Tetragonal YRh2GaSn from first principles

This crystal was modelled from YRh2GaSi (P4/nmm) by replacing Si by Sn.

How was it computed?
The geometry is from PBEsol (our DFT code, 420 eV cutoff) under symmetry constraints. Values from the machine-learned potential MACE-MPA-0 and r2SCAN (our DFT code) follow a separate relaxation.

Computing times, on virtual CPUs of a shared AMD EPYC server
Method | k-points | One run
PBEsol (our DFT code) | 8×8×3 | 39 s on 1 CPU
MVS (VASP) | 8×8×3 | not given
r2SCAN (our DFT code) | 8×8×3 | 45 s on 1 CPU
MACE-MPA-0 | n/a | under 1 s on 1 CPU
PBEsol+DMFT (w2dynamics) | 8×8×4 | not given
One run is the wall time to compute the 10-atom cell from scratch, at fixed geometry with those k-points, plus any analysis of its bands, orbitals and charges, which differs between methods. DMFT's k-points and times are for primitive cells, which can have fewer atoms, and one run covers its bands and all the iterations of its loop.

A machine-learned potential finds that this structure, once disturbed, distorts and gains at least 20 meV per atom. PBEsol: This metal's shear constants change too much with the k-mesh or smearing to give. The density of states is a broadened average over interpolated bands, and can be 20% or more from the value at the Fermi level itself.

Where are the atoms?
The crystal is tetragonal (P4/nmm). Its primitive cell in extended XYZ format, in Å:
10
Lattice="4.2616 0 0 0 4.2616 0 0 0 10.4324" pbc="T T T"
Sn 2.131 0 8.976
Sn 0 2.131 1.457
Ga 0 0 5.216
Ga 2.131 2.131 5.216
Y 2.131 0 2.705
Y 0 2.131 7.727
Rh 0 0 0
Rh 2.131 2.131 0
Rh 2.131 0 6.437
Rh 0 2.131 3.996

What does the calculation predict?
Formation energy (eV/atom): PBEsol gives −0.728, MACE-MPA-0 gives −0.748, r2SCAN gives −0.788
Volume per atom (Å³): PBEsol gives 18.95, MACE-MPA-0 gives 19.90, r2SCAN gives 19.30
Bulk modulus (GPa): PBEsol gives 134
Density of states at E_F (states/eV per atom): PBEsol gives 0.71, r2SCAN gives 0.68

It has no band gap in PBEsol, and the states at the Fermi level are mainly Rh d and Y d. Dynamical mean-field theory (PBEsol+DMFT in w2dynamics; U = 4.5 eV and J = 0.67 eV on Rh d) describes the paramagnet at 600 K. Such results depend on U and J. The paramagnet is a Fermi liquid. It has a mass enhancement of 1.0 and no large unscreened d moment.

What is known of its stability?
At 0 K, MACE-MPA-0 finds it unstable, with imaginary vibration at the zone centre (down to 60i cm⁻¹).